Relaxed structures: Sn3Ge5

One point defect at a time was put into Sn3Ge5: Ge vacancy (site 2 of 5); Ge vacancy (site 4 of 5); Sn vacancy (site 3 of 3). The perfect cell has 32 atoms. Its lattice was held, and the atoms relaxed.

Sn3Ge5 (Cm), relaxed in r2SCAN:
{"group": "Cm", "cell": {"a": 15.808, "b": 4.24, "c": 7.345, "beta": 117.57}, "sites": [["Ge", "2a", 0.0244, 0.5, 0.8609], ["Ge", "2a", 0.2846, 0, 0.9514], ["Ge", "2a", 0.2923, 0.5, 0.4589], ["Ge", "2a", 0.4612, 0, 0.1164], ["Ge", "2a", 0.4692, 0.5, 0.6468], ["Sn", "2a", 0.0252, 0, 0.3554], ["Sn", "2a", 0.2178, 0.5, 0.0544], ["Sn", "2a", 0.2253, 0, 0.5558]]}

Sn3Ge5 (Cm), relaxed in PBEsol:
{"group": "Cm", "cell": {"a": 15.758, "b": 4.234, "c": 7.329, "beta": 117.58}, "sites": [["Ge", "2a", 0.0241, 0.5, 0.8606], ["Ge", "2a", 0.2841, 0, 0.9511], ["Ge", "2a", 0.2928, 0.5, 0.459], ["Ge", "2a", 0.461, 0, 0.1165], ["Ge", "2a", 0.4701, 0.5, 0.6478], ["Sn", "2a", 0.0252, 0, 0.3552], ["Sn", "2a", 0.2173, 0.5, 0.0544], ["Sn", "2a", 0.2254, 0, 0.5553]]}

A neutral Ge vacancy (site 2 of 5) in Sn3Ge5 (Cm), 32-atom cell, relaxed in r2SCAN:
31
Lattice="3.4055 -4.2401 -6.5074 3.4055 4.2401 -6.5074 12.4028 4.2401 6.5221" pbc="T T T"
Ge 6.053 -0.026 -10.602
Ge 8.291 0.065 -9.539
Sn 12.053 2.12 -9.064
Ge 4.39 2.12 -7.2
Sn 8.03 -0.108 -6.867
Ge 4.546 -2.12 -6.815
Ge 6.659 2.12 -6.214
Ge 14.51 4.202 -6.181
Ge 10.466 0.024 -5.672
Ge 10.466 4.216 -5.672
Sn 6.16 -2.12 -4.234
Ge 10.614 2.12 -4.235
Ge 2.648 0.026 -4.094
Sn 6.207 2.12 -3.645
Sn 14.194 4.192 -3.555
Ge 4.886 -0.065 -3.032
Ge 12.82 6.36 -2.977
Ge 12.724 2.12 -2.932
Sn 8.71 2.12 -2.349
Sn 16.66 4.129 -2.091
Ge 8.9 -0.055 -0.85
Ge 8.9 4.295 -0.85
Sn 4.625 0.108 -0.36
Sn 12.492 2.12 -0.296
Sn 12.574 6.36 -0.341
Ge 11.105 4.278 0.327
Ge 14.923 6.36 0.997
Ge 14.831 2.12 1.061
Ge 7.292 2.12 2.217
Sn 10.788 4.288 2.952
Sn 13.254 4.351 4.416

A neutral Ge vacancy (site 2 of 5) in Sn3Ge5 (Cm), 32-atom cell, relaxed in PBEsol:
31
Lattice="3.397 -4.2344 -6.4939 3.397 4.2344 -6.4939 12.3613 4.2344 6.503" pbc="T T T"
Ge 6.066 -0.013 -10.599
Ge 8.289 0.091 -9.494
Sn 12.017 2.117 -9.021
Ge 4.4 2.117 -7.186
Ge 4.628 -2.117 -6.817
Sn 7.923 -0.234 -6.825
Ge 6.682 2.117 -6.221
Ge 14.456 4.201 -6.171
Ge 10.382 0.006 -5.656
Ge 10.382 4.229 -5.656
Sn 6.199 -2.117 -4.261
Ge 10.544 2.117 -4.243
Ge 2.669 0.013 -4.106
Sn 6.158 2.117 -3.661
Sn 14.16 4.181 -3.545
Ge 4.892 -0.091 -3
Ge 12.787 6.352 -2.967
Ge 12.661 2.117 -2.946
Sn 8.652 2.117 -2.35
Sn 16.633 4.124 -2.108
Ge 8.845 -0.046 -0.83
Ge 8.845 4.28 -0.83
Sn 4.526 0.234 -0.331
Sn 12.468 2.117 -0.306
Sn 12.543 6.352 -0.334
Ge 11.059 4.268 0.322
Ge 14.831 2.117 1.011
Ge 14.893 6.352 0.989
Ge 7.265 2.117 2.227
Sn 10.763 4.288 2.949
Sn 13.236 4.345 4.386

A neutral Ge vacancy (site 4 of 5) in Sn3Ge5 (Cm), 32-atom cell, relaxed in r2SCAN:
31
Lattice="3.4055 -4.2401 -6.5074 3.4055 4.2401 -6.5074 12.4028 4.2401 6.5221" pbc="T T T"
Ge 6.591 0 -10.659
Sn 9.453 1.857 -10.011
Sn 12.065 2.078 -8.791
Ge 4.512 -2.097 -7.275
Ge 4.512 2.097 -7.275
Sn 8.156 0 -6.838
Ge 14.57 4.24 -6.205
Ge 6.686 -2.119 -6.092
Ge 6.686 2.119 -6.092
Ge 10.471 4.24 -5.553
Ge 10.504 0 -5.484
Ge 2.783 0 -4.199
Ge 10.642 2.15 -4.117
Sn 14.322 4.24 -3.598
Sn 6.048 2.383 -3.504
Ge 4.936 0 -2.96
Ge 12.845 2.162 -2.935
Ge 12.845 6.318 -2.935
Sn 16.915 4.24 -2.367
Sn 8.66 2.162 -2.283
Ge 8.897 0 -0.745
Ge 8.972 4.24 -0.658
Sn 4.663 0 -0.321
Sn 12.643 2.109 -0.297
Sn 12.643 6.371 -0.297
Ge 11.227 4.24 0.373
Ge 15.081 2.104 0.945
Ge 15.081 6.377 0.945
Ge 7.237 2.09 2.39
Sn 10.79 4.24 2.951
Sn 13.301 4.24 4.219

A neutral Ge vacancy (site 4 of 5) in Sn3Ge5 (Cm), 32-atom cell, relaxed in PBEsol:
31
Lattice="3.397 -4.2344 -6.4939 3.397 4.2344 -6.4939 12.3613 4.2344 6.503" pbc="T T T"
Ge 6.637 0 -10.609
Sn 9.336 1.749 -9.918
Sn 12.004 2.067 -8.803
Ge 4.531 -2.095 -7.236
Ge 4.531 2.095 -7.236
Sn 8.162 0 -6.997
Ge 14.509 4.234 -6.21
Ge 6.69 -2.076 -6.012
Ge 6.69 2.076 -6.012
Ge 10.414 4.234 -5.567
Ge 10.458 0 -5.524
Ge 2.799 0 -4.188
Ge 10.591 2.141 -4.143
Sn 14.292 4.234 -3.592
Sn 5.939 2.486 -3.425
Ge 4.964 0 -2.95
Ge 12.787 2.161 -2.945
Ge 12.787 6.308 -2.945
Sn 16.887 4.234 -2.359
Sn 8.607 2.167 -2.309
Ge 8.85 0 -0.77
Ge 8.961 4.234 -0.671
Sn 4.603 0 -0.313
Sn 12.621 2.1 -0.299
Sn 12.621 6.369 -0.299
Ge 11.206 4.234 0.369
Ge 15.044 2.09 0.947
Ge 15.044 6.379 0.947
Ge 7.194 2.094 2.351
Sn 10.765 4.234 2.954
Sn 13.282 4.234 4.214

A neutral Sn vacancy (site 3 of 3) in Sn3Ge5 (Cm), 32-atom cell, relaxed in r2SCAN:
31
Lattice="3.4055 -4.2401 -6.5074 3.4055 4.2401 -6.5074 12.4028 4.2401 6.5221" pbc="T T T"
Ge 6.161 0.03 -10.7
Ge 8.376 0.13 -9.508
Ge 4.4 2.12 -7.276
Ge 4.445 -2.12 -7.201
Sn 7.999 -0.015 -6.89
Ge 6.621 2.12 -6.183
Ge 14.441 4.239 -6.23
Ge 6.66 -2.12 -6.034
Ge 10.376 0.041 -5.618
Ge 10.376 4.199 -5.618
Ge 2.755 -0.03 -4.192
Ge 10.574 2.12 -4.181
Sn 6.172 2.12 -3.606
Sn 14.138 4.235 -3.621
Sn 6.779 -2.12 -3.342
Ge 4.97 -0.13 -3.001
Ge 12.744 2.12 -2.983
Ge 12.7 6.36 -3.009
Sn 8.661 2.12 -2.323
Sn 16.645 4.219 -2.295
Ge 8.808 -0.07 -0.799
Ge 8.808 4.31 -0.799
Sn 4.594 0.015 -0.383
Sn 12.498 2.12 -0.359
Sn 12.526 6.36 -0.335
Ge 11.036 4.242 0.277
Ge 14.917 2.12 0.908
Ge 14.964 6.36 0.939
Ge 7.183 2.12 2.193
Sn 10.732 4.245 2.887
Sn 13.24 4.261 4.212

A neutral Sn vacancy (site 3 of 3) in Sn3Ge5 (Cm), 32-atom cell, relaxed in PBEsol:
31
Lattice="3.397 -4.2344 -6.4939 3.397 4.2344 -6.4939 12.3613 4.2344 6.503" pbc="T T T"
Ge 6.173 0.043 -10.677
Ge 8.405 0.172 -9.501
Ge 4.397 2.117 -7.258
Ge 4.425 -2.117 -7.193
Sn 8.009 -0.01 -6.878
Ge 14.361 4.22 -6.251
Ge 6.613 2.117 -6.167
Ge 6.64 -2.117 -6.022
Ge 10.371 0.029 -5.59
Ge 10.371 4.205 -5.59
Ge 2.776 -0.043 -4.183
Ge 10.484 2.117 -4.168
Sn 6.184 2.117 -3.578
Sn 14.066 4.244 -3.634
Sn 6.942 -2.117 -3.302
Ge 5.008 -0.172 -3.007
Ge 12.682 2.117 -3.004
Ge 12.601 6.352 -2.987
Sn 16.589 4.219 -2.314
Sn 8.649 2.117 -2.228
Ge 8.742 -0.234 -0.88
Ge 8.742 4.468 -0.88
Sn 4.612 0.01 -0.384
Sn 12.428 2.117 -0.383
Sn 12.507 6.352 -0.305
Ge 10.964 4.249 0.243
Ge 14.846 2.117 0.887
Ge 14.938 6.352 0.951
Ge 7.01 2.117 2.284
Sn 10.669 4.225 2.86
Sn 13.192 4.25 4.18
